AgErTe2 (R-3m)

This crystal was modelled from KErTe2 (R-3m) by replacing K by Ag.

How was it computed?
PBEsol: plane-wave DFT (our DFT code), gave the structure
MACE-MPA-0: machine-learned potential, relaxed for itself
HSE06: hybrid DFT (our DFT code), relaxed for itself

Computing times, on virtual CPUs of a shared AMD EPYC server
Method | k-points | One run
PBEsol (our DFT code) | 9×9×9 | 66 s on 2 CPUs
r2SCAN (VASP) | 9×9×9 | not given
HSE06 (our DFT code) | 7×7×7 | 1.9 min on 16 CPUs
HISS (our DFT code) | 7×7×7 | 3.9 min on 16 CPUs
MACE-MPA-0 | n/a | under 1 s on 1 CPU
One run is the wall time to compute the 4-atom cell from scratch, at fixed geometry with those k-points, plus any analysis of its bands, orbitals and charges, which differs between methods.

A machine-learned potential finds that this structure, once disturbed, distorts and gains at least 65 meV per atom. PBEsol: Without U the 4f levels lie too near the Fermi level. HSE06: An open 4f shell can settle in one of several states, which need not be the lowest. The density of states is a broadened average over interpolated bands, and can be 20% or more from the value at the Fermi level itself. The spins were started parallel, and another order may lie lower.

What does the calculation predict?
Formation energy (eV/atom): PBEsol gives −0.796, MACE-MPA-0 gives −0.854
Spin moment per atom (μB): PBEsol gives 0.68, HSE06 gives 0.75
Volume per atom (Å³): PBEsol gives 27.44, MACE-MPA-0 gives 29.41, HSE06 gives 29.04
Bulk modulus (GPa): MACE-MPA-0 gives 44
Density of states at E_F (states/eV per atom): PBEsol gives 1.98

It has no band gap in PBEsol, and the states at the Fermi level are mainly Er f. All-electron LDA in the program FLEUR disagrees on the density of states at E_F, giving 4.48 states/eV per atom.

What is known of its stability?
At 0 K, MACE-MPA-0 finds a vibration that is very soft or unstable.

Where are the atoms?
The crystal is trigonal (R-3m). Its primitive cell in extended XYZ format, in Å:
4
Lattice="-2.1823 3.7799 0 2.1823 3.7799 0 2.1823 -1.26 -6.6524" pbc="T T T"
Ag 0 0 0
Te 0 2.52 -1.591
Te 2.182 3.78 -5.061
Er 2.182 1.26 -3.326